Relaxed structures: ZnGa2O4

In ZnGa2O4, every O atom was replaced by S or Se. Each began in the structure of ZnGa2O4, and the atoms and the lattice relaxed within its symmetry.

ZnGa2O4 (Fd-3m), relaxed in AM05 (VASP):
{"group": "Fd-3m", "origin": 2, "cell": {"a": 8.357}, "sites": [["Ga", "16d", 0, 0, 0.5], ["O", "32e", 0.0115, 0.0115, 0.7385], ["Zn", "8a", 0.125, 0.125, 0.125]]}

ZnGa2S4 (Fd-3m), relaxed in HSE06 (VASP):
{"group": "Fd-3m", "origin": 2, "cell": {"a": 10.149}, "sites": [["Ga", "16d", 0, 0, 0.5], ["S", "32e", 0.009, 0.009, 0.741], ["Zn", "8a", 0.125, 0.125, 0.125]]}

ZnGa2S4 (Fd-3m), relaxed in r2SCAN (VASP):
{"group": "Fd-3m", "origin": 2, "cell": {"a": 10.135}, "sites": [["Ga", "16d", 0, 0, 0.5], ["S", "32e", 0.0083, 0.0083, 0.7417], ["Zn", "8a", 0.125, 0.125, 0.125]]}

ZnGa2S4 (Fd-3m), relaxed in AM05 (VASP):
{"group": "Fd-3m", "origin": 2, "cell": {"a": 10.104}, "sites": [["Ga", "16d", 0, 0, 0.5], ["S", "32e", 0.0084, 0.0084, 0.7416], ["Zn", "8a", 0.125, 0.125, 0.125]]}

ZnGa2Se4 (Fd-3m), relaxed in HSE06 (VASP):
{"group": "Fd-3m", "origin": 2, "cell": {"a": 10.712}, "sites": [["Ga", "16d", 0, 0, 0.5], ["Se", "32e", 0.0088, 0.0088, 0.7412], ["Zn", "8a", 0.125, 0.125, 0.125]]}

ZnGa2Se4 (Fd-3m), relaxed in r2SCAN (VASP):
{"group": "Fd-3m", "origin": 2, "cell": {"a": 10.703}, "sites": [["Ga", "16d", 0, 0, 0.5], ["Se", "32e", 0.0082, 0.0082, 0.7418], ["Zn", "8a", 0.125, 0.125, 0.125]]}

ZnGa2Se4 (Fd-3m), relaxed in AM05 (VASP):
{"group": "Fd-3m", "origin": 2, "cell": {"a": 10.675}, "sites": [["Ga", "16d", 0, 0, 0.5], ["Se", "32e", 0.0084, 0.0084, 0.7416], ["Zn", "8a", 0.125, 0.125, 0.125]]}
